Relaxed structures: BaSrTi2O6

Biaxial strain was applied to BaSrTi2O6 in the (100) plane. Positive strain is tensile. Indices refer to the conventional cell of the ordered crystal (I4mm). On the cubic axes of the simpler crystal in which Sr and Ba aren't told apart, (100) is of the type {110}. The atoms and the rest of the lattice relaxed, so that the only stress is the imposed one.

BaSrTi2O6 (I4mm), -2% biaxial strain in the (100) plane, relaxed in PBEsol (VASP):
{"group": "Imm2", "cell": {"a": 5.453, "b": 5.63, "c": 7.805}, "sites": [["Ba", "2b", 0, 0.5, 0.2136], ["O", "2a", 0, 0, 0.2147], ["O", "2a", 0, 0, 0.7148], ["O", "8e", 0.2499, 0.2501, 0.4647], ["Sr", "2b", 0, 0.5, 0.713], ["Ti", "2a", 0, 0, 0.4626], ["Ti", "2a", 0, 0, 0.9627]]}

BaSrTi2O6 (I4mm), -1% biaxial strain in the (100) plane, relaxed in PBEsol (VASP):
{"group": "Imm2", "cell": {"a": 5.508, "b": 5.596, "c": 7.885}, "sites": [["Ba", "2b", 0, 0.5, 0.2118], ["O", "2a", 0, 0, 0.2181], ["O", "2a", 0, 0, 0.7181], ["O", "8e", 0.2492, 0.2507, 0.4673], ["Sr", "2b", 0, 0.5, 0.7084], ["Ti", "2a", 0, 0, 0.4571], ["Ti", "2a", 0, 0, 0.9572]]}

BaSrTi2O6 (I4mm), +1% biaxial strain in the (100) plane, relaxed in PBEsol (VASP):
{"group": "Imm2", "cell": {"a": 5.533, "b": 5.62, "c": 8.044}, "sites": [["Ba", "2b", 0, 0.5, 0.7096], ["O", "2a", 0, 0, 0.2224], ["O", "2a", 0, 0, 0.7222], ["O", "8e", 0.2486, 0.2514, 0.9696], ["Sr", "2b", 0, 0.5, 0.2023], ["Ti", "2a", 0, 0, 0.4525], ["Ti", "2a", 0, 0, 0.9524]]}

BaSrTi2O6 (I4mm), +2% biaxial strain in the (100) plane, relaxed in PBEsol (VASP):
{"group": "Imm2", "cell": {"a": 5.505, "b": 5.675, "c": 8.124}, "sites": [["Ba", "2b", 0, 0.5, 0.2916], ["O", "2a", 0, 0, 0.2757], ["O", "2a", 0, 0, 0.7754], ["O", "8e", 0.2482, 0.2517, 0.0293], ["Sr", "2b", 0, 0.5, 0.8012], ["Ti", "2a", 0, 0, 0.0495], ["Ti", "2a", 0, 0, 0.5493]]}

BaSrTi2O6 (I4mm), +2% biaxial strain in the (100) plane, other dimensions held, relaxed in PBEsol (VASP):
{"group": "Imm2", "cell": {"a": 5.564, "b": 5.675, "c": 8.124}, "sites": [["Ba", "2b", 0, 0.5, 0.7082], ["O", "2a", 0, 0, 0.2249], ["O", "2a", 0, 0, 0.7247], ["O", "8e", 0.2482, 0.2518, 0.9707], ["Sr", "2b", 0, 0.5, 0.1982], ["Ti", "2a", 0, 0, 0.4506], ["Ti", "2a", 0, 0, 0.9505]]}
